Relaxed structures: Mg2Zn3O5

One point defect at a time was put into Mg2Zn3O5: Mg vacancy (site 1 of 2); Zn vacancy (site 1 of 3); Mg interstitial. The perfect cell has 30 atoms. Its lattice was held, and the atoms relaxed.

A neutral Mg vacancy (site 1 of 2) in Mg2Zn3O5 (R3m), 30-atom cell, spin-polarized, relaxed in PBE (VASP):
29
Lattice="0 -5.662 0 -4.9034 -2.831 0 1.6345 -0.9437 -13.3098" pbc="T T T"
O 0.001 -1.888 -12.825
O -3.269 -7.549 -12.688
O -1.634 -4.719 -12.688
Mg -3.269 -7.549 -10.703
Mg -1.635 -4.719 -10.703
O -3.001 -5.817 -9.876
O 0 -5.351 -9.876
O -1.904 -2.987 -9.876
Mg -3.265 -5.664 -7.95
Mg 0 -5.656 -7.95
Mg -1.64 -2.834 -7.95
O -1.623 -6.612 -7.307
O -3.282 -3.781 -7.304
O 0 -3.76 -7.304
Zn -1.632 -6.607 -5.339
Zn -3.272 -3.776 -5.335
Zn 0 -3.772 -5.335
O -3.268 -7.549 -4.654
O -1.635 -4.72 -4.654
O -0.001 -1.887 -4.646
Zn -3.26 -7.545 -2.667
Zn -1.634 -4.728 -2.667
Zn -0.008 -1.883 -2.661
O -3.277 -5.657 -2.022
O 0.01 -5.656 -2.022
O -1.635 -2.843 -2.022
Zn -3.254 -5.671 -0.004
Zn -0.014 -5.67 -0.005
Zn -1.634 -2.815 -0.005

A neutral Zn vacancy (site 1 of 3) in Mg2Zn3O5 (R3m), 30-atom cell, spin-polarized, relaxed in PBE (VASP):
29
Lattice="0 -5.662 0 -4.9034 -2.831 0 1.6345 -0.9437 -13.3098" pbc="T T T"
O -3.269 -7.285 -12.578
O -1.408 -4.849 -12.578
O -0.229 -2.02 -12.578
Mg -3.268 -7.546 -10.618
Mg -1.632 -4.72 -10.618
Mg -0.002 -1.89 -10.618
O -3.268 -5.651 -9.944
O 0.011 -5.668 -9.949
O -1.644 -2.837 -9.944
Mg -3.269 -5.659 -7.962
Mg 0.003 -5.664 -7.968
Mg -1.636 -2.833 -7.962
O -1.632 -6.605 -7.339
O -3.27 -3.774 -7.331
O 0 -3.777 -7.339
Zn -1.624 -6.599 -5.347
Zn -3.28 -3.768 -5.342
Zn 0 -3.787 -5.347
O -3.256 -7.541 -4.677
O -1.647 -4.711 -4.677
O -0.001 -1.903 -4.677
Zn -3.284 -7.557 -2.657
Zn -1.62 -4.727 -2.657
Zn -0.001 -1.871 -2.657
O 0 -5.662 -2.197
O -3.269 -5.661 -2.027
O -1.635 -2.831 -2.027
Zn -3.269 -5.661 -0.028
Zn -1.635 -2.831 -0.028
